Relaxed structures: Cu3In2AlO6

Films of Cu3In2AlO6 with (100) faces were cut to different thicknesses. Each has the bulk's composition, and bare surfaces. Indices refer to the conventional cell of the ordered crystal (C2/m). The in-plane lattice was held at the bulk's, and all atoms relaxed.

Cu3In2AlO6 (C2/m), relaxed in PBEsol (VASP):
{"group": "C2/m", "cell": {"a": 14.866, "b": 3.131, "c": 6.731, "beta": 108.65}, "sites": [["Al", "2a", 0, 0, 0], ["Cu", "2c", 0, 0, 0.5], ["Cu", "4i", 0.1544, 0.5, 0.8181], ["In", "4i", 0.1638, 0.5, 0.3213], ["O", "4i", 0.0602, 0, 0.2969], ["O", "4i", 0.0814, 0.5, 0.9904], ["O", "4i", 0.2338, 0.5, 0.66]]}

The (100) surface of Cu3In2AlO6 (C2/m), 7.0 Å film, relaxed in PBEsol (VASP):
12
Lattice="3.1306 0 0 0 6.7304 0 0 0 19.5892" pbc="T T F"
O 0 5.681 6.597
In 0 4 7.612
Cu 0 0.35 7.707
O 0 2.03 8.554
O 1.565 4.094 9.074
Al 1.565 2.411 9.795
Cu 1.565 5.777 9.795
O 1.565 0.729 10.515
O 0 2.793 11.035
Cu 0 4.473 11.882
In 0 0.823 11.978
O 0 5.872 12.993

The (100) surface of Cu3In2AlO6 (C2/m), 14.1 Å film, relaxed in PBEsol (VASP):
24
Lattice="3.1306 0 0 0 6.7304 0 0 0 26.6266" pbc="T T F"
O 0 5.707 6.57
In 0 4.053 7.628
Cu 0 0.381 7.671
O 0 2.044 8.533
O 1.565 4.147 9.077
Al 1.565 2.42 9.773
Cu 1.565 5.821 9.861
O 1.565 0.753 10.648
O 0 2.865 10.922
Cu 0 4.403 11.916
In 0 1.079 12.122
O 0 5.834 13.054
O 1.565 1.4 13.573
In 1.565 6.155 14.505
Cu 1.565 2.832 14.71
O 1.565 4.369 15.705
O 0 6.481 15.978
Cu 0 1.414 16.766
Al 0 4.814 16.854
O 0 3.088 17.549
O 1.565 5.19 18.094
Cu 1.565 0.123 18.956
In 1.565 3.181 18.999
O 1.565 1.527 20.056

The (100) surface of Cu3In2AlO6 (C2/m), 21.1 Å film, relaxed in PBEsol (VASP):
36
Lattice="3.1306 0 0 0 6.7304 0 0 0 33.6639" pbc="T T F"
O 0 5.721 6.568
In 0 4.066 7.622
Cu 0 0.395 7.669
O 0 2.06 8.53
O 1.565 4.161 9.071
Al 1.565 2.438 9.771
Cu 1.565 5.835 9.851
O 1.565 0.767 10.637
O 0 2.881 10.921
Cu 0 4.413 11.927
In 0 1.083 12.108
O 0 5.847 13.065
O 1.565 1.419 13.551
In 1.565 6.195 14.516
Cu 1.565 2.854 14.675
O 1.565 4.369 15.688
O 0 6.533 15.978
Cu 0 1.458 16.832
Al 0 4.823 16.832
O 0 3.112 17.686
O 1.565 5.277 17.976
Cu 1.565 0.061 18.989
In 1.565 3.451 19.148
O 1.565 1.496 20.113
O 0 3.798 20.599
In 0 1.832 21.556
Cu 0 5.233 21.737
O 0 0.035 22.743
O 1.565 2.148 23.027
Cu 1.565 3.811 23.813
Al 1.565 0.477 23.893
O 1.565 5.485 24.593
O 0 0.856 25.134
Cu 0 2.52 25.995
In 0 5.58 26.042
O 0 3.924 27.096
